Relaxed structures: BaSr2In3

Films of BaSr2In3 were cut with (110) or (101) faces. Each has the bulk's composition, and bare surfaces. Indices refer to the conventional cell of the ordered crystal (P4/mmm). On the cubic axes of the simpler crystal in which Sr and Ba aren't told apart, (110) is of the type {110} and (101) is of the type {310}. The in-plane lattice was held at the bulk's, and all atoms relaxed.

BaSr2In3 (P4/mmm), relaxed in PBEsol:
{"group": "P4/mmm", "cell": {"a": 4.058, "c": 12.19}, "sites": [["Ba", "1a", 0, 0, 0], ["In", "1d", 0.5, 0.5, 0.5], ["In", "2h", 0.5, 0.5, 0.1812], ["Sr", "2g", 0, 0, 0.3394]]}

BaSr2In3 (P4/mmm), relaxed in r2SCAN+SOC:
{"group": "P4/mmm", "cell": {"a": 4.118, "c": 12.414}, "sites": [["Ba", "1a", 0, 0, 0], ["In", "1d", 0.5, 0.5, 0.5], ["In", "2h", 0.5, 0.5, 0.1831], ["Sr", "2g", 0, 0, 0.3399]]}

The (110) surface of BaSr2In3 (P4/mmm), 8.6 Å film, relaxed in r2SCAN:
18
Lattice="12.4151 0 0 0 5.826 0 0 0 18.7589" pbc="T T F"
Ba 0 2.913 6.349
In 6.208 0 6.535
Sr 4.225 2.913 6.49
Sr 8.19 2.913 6.49
In 2.284 0 6.588
In 10.131 0 6.588
Ba 0 0 9.379
Sr 4.239 0 9.379
Sr 8.176 0 9.379
In 2.224 2.913 9.379
In 6.208 2.913 9.379
In 10.191 2.913 9.379
In 2.284 0 12.171
In 6.208 0 12.224
In 10.131 0 12.171
Sr 4.225 2.913 12.269
Sr 8.19 2.913 12.269
Ba 0 2.913 12.41

The (110) surface of BaSr2In3 (P4/mmm), 8.6 Å film, relaxed in PBEsol:
18
Lattice="12.2235 0 0 0 5.731 0 0 0 18.7589" pbc="T T F"
Ba 0 2.865 6.439
Sr 4.153 2.865 6.518
Sr 8.071 2.865 6.518
In 6.112 0 6.591
In 2.219 0 6.65
In 10.005 0 6.65
Ba 0 0 9.379
Sr 4.171 0 9.379
Sr 8.053 0 9.379
In 2.189 2.865 9.379
In 6.112 2.865 9.379
In 10.035 2.865 9.379
In 2.219 0 12.108
In 10.005 0 12.108
In 6.112 0 12.168
Sr 4.153 2.865 12.241
Sr 8.071 2.865 12.241
Ba 0 2.865 12.32

The (110) surface of BaSr2In3 (P4/mmm), 8.6 Å film, relaxed in r2SCAN+SOC:
18
Lattice="12.4138 0 0 0 5.8234 0 0 0 18.7589" pbc="T T F"
Ba 0 2.912 6.356
In 6.207 0 6.542
Sr 4.222 2.912 6.49
Sr 8.191 2.912 6.49
In 2.286 0 6.587
In 10.128 0 6.587
Ba 0 0 9.379
Sr 4.235 0 9.379
Sr 8.179 0 9.379
In 2.226 2.912 9.379
In 6.207 2.912 9.379
In 10.188 2.912 9.379
In 2.286 0 12.172
In 6.207 0 12.217
In 10.128 0 12.172
Sr 4.222 2.912 12.269
Sr 8.191 2.912 12.269
Ba 0 2.912 12.403

The (101) surface of BaSr2In3 (P4/mmm), 7.7 Å film, relaxed in r2SCAN:
12
Lattice="13.0807 0 0 0 4.1196 0 0 0 19.4756" pbc="T T F"
Sr 7.57 0 6.659
In 1.964 2.06 6.719
Ba 11.986 0 7.625
In 4.891 2.06 7.693
In 9.267 2.06 8.972
Sr 2.627 0 9.309
Sr 6.469 0 10.167
In 12.911 2.06 10.504
In 4.206 2.06 11.783
Ba 10.191 0 11.85
Sr 1.527 0 12.816
In 7.133 2.06 12.756

The (101) surface of BaSr2In3 (P4/mmm), 7.7 Å film, relaxed in PBEsol:
12
Lattice="12.8776 0 0 0 4.0524 0 0 0 19.4756" pbc="T T F"
Sr 7.49 0 6.711
In 1.898 2.026 6.759
Ba 11.784 0 7.609
In 4.83 2.026 7.743
In 9.156 2.026 9.044
Sr 2.568 0 9.317
Sr 6.387 0 10.159
In 12.677 2.026 10.432
In 4.126 2.026 11.733
Ba 10.049 0 11.866
In 7.057 2.026 12.717
Sr 1.466 0 12.765

The (101) surface of BaSr2In3 (P4/mmm), 7.7 Å film, relaxed in r2SCAN+SOC:
12
Lattice="13.0788 0 0 0 4.1178 0 0 0 19.4756" pbc="T T F"
Sr 7.568 0 6.66
In 1.963 2.059 6.72
Ba 11.986 0 7.629
In 4.889 2.059 7.693
In 9.265 2.059 8.97
Sr 2.627 0 9.309
Sr 6.468 0 10.167
In 12.91 2.059 10.506
Ba 10.188 0 11.847
In 4.207 2.059 11.782
Sr 1.528 0 12.815
In 7.132 2.059 12.756
